Relaxed structures: WMoGe2Si2

One point defect at a time was put into WMoGe2Si2: Mo vacancy; W-on-Mo antisite. The perfect cell has 36 atoms. Its lattice was held, and the atoms relaxed.

WMoGe2Si2 (C2/m), relaxed in PBEsol (VASP):
{"group": "C2/m", "cell": {"a": 8.639, "b": 3.25, "c": 6.507, "beta": 112.14}, "sites": [["Ge", "4i", 0.1648, 0.5, 0.328], ["Mo", "2a", 0, 0, 0], ["Si", "4i", 0.1627, 0.5, 0.8353], ["W", "2c", 0, 0, 0.5]]}

A neutral Mo vacancy in WMoGe2Si2 (C2/m), 36-atom cell, relaxed in PBEsol (VASP):
{"group": "C2/m", "cell": {"a": 12.619, "b": 9.749, "c": 8.639, "beta": 107.21}, "sites": [["Ge", "4i", 0.1641, 0, 0.5006], ["Ge", "4i", 0.1653, 0.5, 0.9986], ["Ge", "8j", 0.1597, 0.1633, 0.9994], ["Ge", "8j", 0.1633, 0.3315, 0.4968], ["Mo", "2d", 0, 0.5, 0.5], ["Mo", "4g", 0, 0.3356, 0], ["Mo", "4h", 0, 0.1665, 0.5], ["Si", "4i", 0.0824, 0, 0.7426], ["Si", "4i", 0.0828, 0.5, 0.2459], ["Si", "8j", 0.0807, 0.1632, 0.2399], ["Si", "8j", 0.0826, 0.3327, 0.7458], ["W", "4i", 0.249, 0, 0.2513], ["W", "8j", 0.249, 0.1663, 0.7506]]}

A neutral W-on-Mo antisite in WMoGe2Si2 (C2/m), 36-atom cell, relaxed in PBEsol (VASP):
{"group": "C2/m", "cell": {"a": 12.619, "b": 9.749, "c": 8.639, "beta": 107.21}, "sites": [["Ge", "4i", 0.164, 0.5, 0.9991], ["Ge", "4i", 0.164, 0, 0.499], ["Ge", "8j", 0.164, 0.3334, 0.4993], ["Ge", "8j", 0.1642, 0.1669, 0.9992], ["Mo", "2d", 0, 0.5, 0.5], ["Mo", "4g", 0, 0.3335, 0], ["Mo", "4h", 0, 0.1667, 0.5], ["Si", "4i", 0.0823, 0, 0.745], ["Si", "4i", 0.0824, 0.5, 0.245], ["Si", "8j", 0.0823, 0.3335, 0.745], ["Si", "8j", 0.0824, 0.1669, 0.2453], ["W", "2a", 0, 0, 0], ["W", "4i", 0.2498, 0.5, 0.75], ["W", "8j", 0.2499, 0.3332, 0.25]]}
